Ag4Hg2Sn2Se7S (Pm)

Ag4Hg2Sn2Se7S was built from Ag2HgSnSe4 (Pmn21) by replacing 12.5% of the Se by S in an ordered pattern.

Method
Structure relaxed by r2SCAN in the program VASP. Also run on that structure: the hybrid HSE06 (VASP). Relaxed separately: PBEsol (VASP) and the machine-learned potential SevenNet-0.

Computing times, on virtual CPUs of a shared Intel Xeon server
Method | k-points | One run
r2SCAN (VASP) | 3×4×4 | not given
r2SCAN (GPAW) | 3×4×4 | 17 min on 8 CPUs
PBEsol (VASP) | 3×4×4 | not given
MS-PBEl (VASP) | 3×4×4 | not given
B1WC (VASP) | 2×2×2 | not given
HSE06 (VASP) | 2×2×2 | not given
SevenNet-0 | n/a | under 1 s on 1 CPU
One run is the wall time to compute the 16-atom cell from scratch, at fixed geometry with those k-points, plus any analysis of its bands, orbitals and charges, which differs between methods.

Spin-orbit coupling is left out of the properties listed below, though the crystal holds Hg. The formation energy's elemental references include the S8 molecule.

Structure
The crystal is monoclinic (Pm). Its primitive cell in extended XYZ format, in Å:
16
Lattice="8.4487 0 0 0 7.4462 -0.0252 0 -0.024 7.0547" pbc="T T T"
S 0 4.783 0.995
Se 4.224 2.573 4.509
Se 0 2.398 4.626
Se 4.224 5.122 1.083
Se 2.159 6.248 4.475
Se 2.05 1.187 0.922
Se 6.29 6.248 4.475
Se 6.399 1.187 0.922
Ag 1.953 6.069 0.048
Ag 2.137 1.294 3.536
Ag 6.496 6.069 0.048
Ag 6.312 1.294 3.536
Sn 0 2.512 0.134
Sn 4.224 4.966 3.644
Hg 0 4.863 3.628
Hg 4.224 2.632 0.171

Properties
Property | Method and value
Band gap (eV) | r2SCAN gives 0.00, HSE06 gives 0.54, PBEsol gives 0.00
Formation energy (eV/atom) | r2SCAN gives −0.291, PBEsol gives −0.208, SevenNet-0 gives −0.258
Volume per atom (Å³) | r2SCAN gives 27.74, PBEsol gives 26.90, SevenNet-0 gives 28.73
Bulk modulus (GPa) | SevenNet-0 gives 40

It has no band gap in r2SCAN.

Stability
At 0 K, SevenNet-0 finds no imaginary vibration at the zone centre.